Computed properties of TaNbWP3 (Amm2)

This crystal was derived from TaNbMoP3 (Amm2; itself made from MoP by substitution) by replacing Mo by W.

We optimised the atoms and lattice with plane-wave r2SCAN in VASP, keeping the symmetry. For comparison we relaxed it with the machine-learned potential SevenNet-0.

Computing times, on virtual CPUs of a shared server
Method | k-points | One run
r2SCAN (VASP) | 10×5×10 | not given
r2SCAN (GPAW) | 10×5×10 | 16 min on 8 CPUs
SevenNet-0 | n/a | under 1 s on 1 CPU
One run is the wall time to compute the 12-atom cell from scratch, at fixed geometry with those k-points, plus any analysis of its bands, orbitals and charges, which differs between methods.

The density of states is a broadened average over interpolated bands, and can be 20% or more from the value at the Fermi level itself. The formation energy's elemental references include orthorhombic P. The k-mesh alone can make changes of about 3% in the density of states, so its trend here is hardly resolved.

Orthorhombic, Amm2 (No. 38), with a = 6.530 Å, b = 3.292 Å, c = 17.158 Å
P 4c (0.258, 0, 0.5555), 4c (0.255, 0, 0.2211), 4c (0.252, 0, 0.8903)
Nb 2a (0, 0, 0.0013), 2a (0, 0, 0.6652)
W 2b (1/2, 0, 0.0006), 2b (1/2, 0, 0.6660)
Ta 2a (0, 0, 0.3334), 2b (1/2, 0, 0.3332)

At 0 K, SevenNet-0 finds no imaginary vibration in a supercell of 24 atoms.

Property | r2SCAN | SevenNet-0
Formation energy (eV/atom) | −0.850 | −0.768
Volume per atom (Å³) | 15.37 | 15.44
Bulk modulus (GPa) | n/a | 198
Density of states within 0.4 eV of E_F (states/eV per atom) | 0.32 | n/a

It has no band gap in r2SCAN, and the states at the Fermi level are mainly W d, Nb d and Ta d.